Relaxed structures: Zn3Al2Si3N8

The amount of C in Zn3Al2Si3N8 was varied, by putting it in place of one N atom (site 7 of 8) in cells of 32 and 16 atoms. In each cell the atoms and the lattice relaxed.

Zn3Al2Si3N8 (Pm), relaxed in r2SCAN:
{"group": "Pm", "cell": {"a": 5.444, "b": 3.062, "c": 10.2, "beta": 90.56}, "sites": [["Al", "1a", 0.0033, 0, 0.0035], ["Al", "1b", 0.5008, 0.5, 0.0011], ["N", "1a", 0.002, 0, 0.1771], ["N", "1a", 0.6359, 0, 0.4736], ["N", "1a", 0.6672, 0, 0.923], ["N", "1a", 0.9956, 0, 0.7115], ["N", "1b", 0.1719, 0.5, 0.9247], ["N", "1b", 0.1957, 0.5, 0.457], ["N", "1b", 0.4993, 0.5, 0.6977], ["N", "1b", 0.5005, 0.5, 0.1737], ["Si", "1a", 0.6736, 0, 0.7553], ["Si", "1b", 0.1561, 0.5, 0.7565], ["Si", "1b", 0.4883, 0.5, 0.5001], ["Zn", "1a", 0.6717, 0, 0.238], ["Zn", "1a", 0.9942, 0, 0.4759], ["Zn", "1b", 0.1772, 0.5, 0.2477]]}

Zn3Al2Si3N8 (Pm), relaxed in PBEsol:
{"group": "Pm", "cell": {"a": 5.446, "b": 3.06, "c": 10.152, "beta": 90.46}, "sites": [["Al", "1a", 0.0027, 0, 0.0024], ["Al", "1b", 0.5009, 0.5, 0.0015], ["N", "1a", 0, 0, 0.1782], ["N", "1a", 0.6374, 0, 0.4698], ["N", "1a", 0.6672, 0, 0.923], ["N", "1a", 0.9968, 0, 0.7092], ["N", "1b", 0.1726, 0.5, 0.9245], ["N", "1b", 0.1941, 0.5, 0.4556], ["N", "1b", 0.4994, 0.5, 0.6954], ["N", "1b", 0.4997, 0.5, 0.1765], ["Si", "1a", 0.6742, 0, 0.7536], ["Si", "1b", 0.159, 0.5, 0.7545], ["Si", "1b", 0.4885, 0.5, 0.4992], ["Zn", "1a", 0.6709, 0, 0.2419], ["Zn", "1a", 0.9952, 0, 0.482], ["Zn", "1b", 0.1747, 0.5, 0.249]]}

Zn3Al2Si3N8 (Pm), relaxed in HSE06:
{"group": "Pm", "cell": {"a": 5.441, "b": 3.073, "c": 10.187, "beta": 90.57}, "sites": [["Al", "1a", 0.0043, 0, 0.0042], ["Al", "1b", 0.5013, 0.5, 0.0004], ["N", "1a", 0.0038, 0, 0.1772], ["N", "1a", 0.6352, 0, 0.4809], ["N", "1a", 0.6673, 0, 0.9215], ["N", "1a", 0.996, 0, 0.7127], ["N", "1b", 0.1718, 0.5, 0.9244], ["N", "1b", 0.195, 0.5, 0.461], ["N", "1b", 0.4969, 0.5, 0.6991], ["N", "1b", 0.5016, 0.5, 0.172], ["Si", "1a", 0.6712, 0, 0.754], ["Si", "1b", 0.1569, 0.5, 0.7568], ["Si", "1b", 0.4874, 0.5, 0.5023], ["Zn", "1a", 0.6719, 0, 0.2335], ["Zn", "1a", 0.9935, 0, 0.4708], ["Zn", "1b", 0.1792, 0.5, 0.2457]]}

Zn3Al2Si3N8 (Pm), relaxed in HSE12s:
{"group": "Pm", "cell": {"a": 5.424, "b": 3.066, "c": 10.14, "beta": 90.52}, "sites": [["Al", "1a", 0.0042, 0, 0.0043], ["Al", "1b", 0.5011, 0.5, 0.0001], ["N", "1a", 0.0034, 0, 0.1773], ["N", "1a", 0.6351, 0, 0.4813], ["N", "1a", 0.6672, 0, 0.9213], ["N", "1a", 0.9962, 0, 0.7128], ["N", "1b", 0.1716, 0.5, 0.9242], ["N", "1b", 0.1956, 0.5, 0.4621], ["N", "1b", 0.4975, 0.5, 0.6994], ["N", "1b", 0.5015, 0.5, 0.1715], ["Si", "1a", 0.6712, 0, 0.7538], ["Si", "1b", 0.1572, 0.5, 0.7565], ["Si", "1b", 0.4878, 0.5, 0.5026], ["Zn", "1a", 0.6709, 0, 0.2335], ["Zn", "1a", 0.9939, 0, 0.4703], ["Zn", "1b", 0.179, 0.5, 0.2454]]}

C substituting for N (site 7 of 8) in Zn3Al2Si3N8 (Pm), 6.25% C, relaxed in r2SCAN:
32
Lattice="0 -6.1176 0 5.3878 -3.0588 0.0103 0.0189 3.0588 10.2828" pbc="T T T"
N 3.6 -6.126 0.781
N 0.914 -4.588 0.751
N 3.6 -3.05 0.781
N 0.928 -1.529 0.775
Si 3.608 -6.101 2.507
Si 0.9 -4.588 2.481
Si 3.608 -3.075 2.507
Si 0.874 -1.529 2.497
N 5.38 -6.123 2.96
N 5.38 -3.054 2.96
N 2.707 -1.529 3.104
C 2.688 -4.588 3.159
Si 2.644 -4.588 5.123
Si 2.658 -1.529 5.209
Zn 5.38 -6.135 5.316
Zn 5.38 -3.041 5.316
N 3.444 -6.127 5.536
N 3.444 -3.05 5.536
N 1.053 -1.529 5.597
N 1.072 -4.588 5.673
Zn 0.943 -1.529 7.719
Zn 0.954 1.529 7.72
Zn 3.615 -3.059 7.781
Zn 3.615 0 7.781
N 2.717 -4.588 8.511
N 0.017 -3.061 8.476
N 2.709 -1.529 8.507
N 0.017 0.002 8.476
Al 2.723 -4.588 10.28
Al 0.028 -3.055 10.259
Al 2.716 -1.529 10.281
Al 0.028 -0.004 10.259

C substituting for N (site 7 of 8) in Zn3Al2Si3N8 (Pm), 6.25% C, relaxed in PBEsol:
32
Lattice="0 -6.1226 0 5.3867 -3.0613 0.0085 0.0156 3.0613 10.2505" pbc="T T T"
N 3.598 -6.132 0.78
N 0.914 -4.592 0.751
N 3.598 -3.052 0.78
N 0.929 -1.531 0.779
Si 3.609 -6.106 2.511
Si 0.901 -4.592 2.486
Si 3.609 -3.078 2.511
Si 0.875 -1.531 2.508
N 5.379 -6.129 2.968
N 5.379 -3.055 2.968
N 2.709 -1.531 3.119
C 2.689 -4.592 3.16
Si 2.644 -4.592 5.115
Si 2.657 -1.531 5.186
Zn 5.379 -6.141 5.276
Zn 5.379 -3.043 5.276
N 3.448 -6.131 5.531
N 3.448 -3.053 5.531
N 1.043 -1.531 5.579
N 1.061 -4.592 5.658
Zn 3.61 -3.06 7.736
Zn 0.936 -1.531 7.682
Zn 3.61 -0.001 7.736
Zn 0.945 1.531 7.689
N 5.398 -6.123 8.443
N 5.398 -3.061 8.443
N 2.714 -4.592 8.462
N 2.704 -1.531 8.46
Al 2.719 -4.592 10.24
Al 0.024 -3.057 10.226
Al 2.712 -1.531 10.244
Al 0.024 -0.004 10.226

C substituting for N (site 7 of 8) in Zn3Al2Si3N8 (Pm), 6.25% C, relaxed in HSE06:
32
Lattice="0 -6.1115 0 5.3964 -3.0558 0.0106 0.0195 3.0558 10.2842" pbc="T T T"
Al 2.708 -7.639 0.004
Al 2.701 -4.584 0.006
N 3.607 -6.12 0.788
N 0.916 -4.584 0.755
N 3.607 -3.047 0.788
N 0.93 -1.528 0.78
Si 3.612 -6.096 2.511
Si 0.9 -4.584 2.481
Si 3.612 -3.071 2.511
Si 0.875 -1.528 2.499
N 5.387 -6.117 2.957
N 5.387 -3.05 2.957
N 2.709 -1.528 3.103
C 2.689 -4.584 3.156
Si 2.647 -4.584 5.117
Si 2.662 -1.528 5.2
Zn 5.392 -6.129 5.301
Zn 5.392 -3.038 5.301
N 3.45 -6.121 5.522
N 3.45 -3.046 5.522
N 1.06 -1.528 5.587
N 1.078 -4.584 5.669
Zn 0.95 -1.528 7.722
Zn 0.961 1.528 7.722
Zn 3.621 -3.055 7.788
Zn 3.621 0 7.788
N 5.41 -6.113 8.496
N 2.719 -4.584 8.524
N 5.41 -3.054 8.496
N 2.711 -1.528 8.52
Al 0.028 -3.052 10.266
Al 0.028 -0.004 10.266

C substituting for N (site 7 of 8) in Zn3Al2Si3N8 (Pm), 6.25% C, relaxed in HSE12s:
32
Lattice="0 -6.0922 0 5.3811 -3.0461 0.0103 0.019 3.0461 10.2476" pbc="T T T"
Al 2.7 -7.615 0.007
Al 2.693 -4.569 0.009
N 3.597 -6.101 0.786
N 0.913 -4.569 0.753
N 3.597 -3.037 0.786
N 0.927 -1.523 0.779
Si 3.603 -6.078 2.502
Si 0.896 -4.569 2.472
Si 3.603 -3.061 2.502
Si 0.873 -1.523 2.49
N 5.372 -6.098 2.945
N 5.372 -3.041 2.945
C 2.682 -4.569 3.144
N 2.702 -1.523 3.09
Si 2.639 -4.569 5.099
Si 2.655 -1.523 5.178
Zn 5.378 -6.11 5.276
Zn 5.378 -3.028 5.276
N 3.439 -6.102 5.5
N 3.439 -3.036 5.5
N 1.077 -4.569 5.646
N 1.059 -1.523 5.563
Zn 0.948 -1.523 7.694
Zn 0.958 1.523 7.695
Zn 3.608 -3.046 7.759
Zn 3.608 0 7.759
N 5.393 -6.094 8.469
N 2.71 -4.569 8.499
N 5.393 -3.044 8.469
N 2.702 -1.523 8.495
Al 0.028 -3.042 10.231
Al 0.028 -0.004 10.231

C substituting for N (site 7 of 8) in Zn3Al2Si3N8 (Pm), 12.5% C, relaxed in r2SCAN:
16
Lattice="0 -3.0552 0 -5.3593 0 -0.006 -0.0108 0 -10.3063" pbc="T T T"
Al -2.683 -1.528 -10.282
Al -0.011 0 -10.296
N -4.464 -1.528 -9.561
N -1.789 0 -9.545
Si -4.47 -1.528 -7.811
Si -1.791 0 -7.787
N -0.013 0 -7.353
C -2.684 -1.528 -7.142
Si -2.729 -1.528 -5.176
Zn -0.014 0 -5.082
N -1.943 0 -4.695
N -4.317 -1.528 -4.617
Zn -4.444 -1.528 -2.612
Zn -1.795 0 -2.582
N -2.677 -1.528 -1.776
N -0.008 0 -1.802

C substituting for N (site 7 of 8) in Zn3Al2Si3N8 (Pm), 12.5% C, relaxed in PBEsol:
16
Lattice="0 -3.0559 0 -5.355 0 -0.005 -0.0087 0 -10.2974" pbc="T T T"
Al -2.678 -1.528 -10.278
Al -0.009 0 -10.29
N -4.459 -1.528 -9.548
N -1.786 0 -9.533
Si -4.462 -1.528 -7.795
Si -1.788 0 -7.773
N -0.01 0 -7.332
C -2.679 -1.528 -7.126
Si -2.724 -1.528 -5.166
Zn -0.012 0 -5.093
N -1.933 0 -4.682
N -4.322 -1.528 -4.61
Zn -4.443 -1.528 -2.615
Zn -1.793 0 -2.587
N -2.675 -1.528 -1.788
N -0.008 0 -1.812

C substituting for N (site 7 of 8) in Zn3Al2Si3N8 (Pm), 12.5% C, relaxed in HSE06:
16
Lattice="0 -3.0551 0 -5.3609 0 -0.0061 -0.0109 0 -10.3145" pbc="T T T"
Al -2.683 -1.528 -10.282
Al -0.012 0 -10.295
N -4.466 -1.528 -9.563
N -1.79 0 -9.546
Si -4.472 -1.528 -7.817
Si -1.792 0 -7.79
N -0.013 0 -7.365
C -2.686 -1.528 -7.15
Si -2.732 -1.528 -5.184
Zn -0.01 0 -5.1
N -1.944 0 -4.708
N -4.316 -1.528 -4.628
Zn -4.441 -1.528 -2.621
Zn -1.799 0 -2.592
N -2.676 -1.528 -1.765
N -0.011 0 -1.792

C substituting for N (site 7 of 8) in Zn3Al2Si3N8 (Pm), 12.5% C, relaxed in HSE12s:
16
Lattice="0 -3.0454 0 -5.3473 0 -0.0057 -0.0101 0 -10.2837" pbc="T T T"
Al -0.011 0 -10.262
Al -2.676 -1.523 -10.247
N -4.454 -1.523 -9.533
N -1.785 0 -9.516
Si -4.461 -1.523 -7.794
Si -1.785 0 -7.768
N -0.013 0 -7.345
C -2.678 -1.523 -7.13
Si -2.725 -1.523 -5.169
Zn -0.009 0 -5.088
N -1.94 0 -4.697
N -4.302 -1.523 -4.617
Zn -4.428 -1.523 -2.614
Zn -1.796 0 -2.586
N -2.67 -1.523 -1.753
N -0.012 0 -1.782
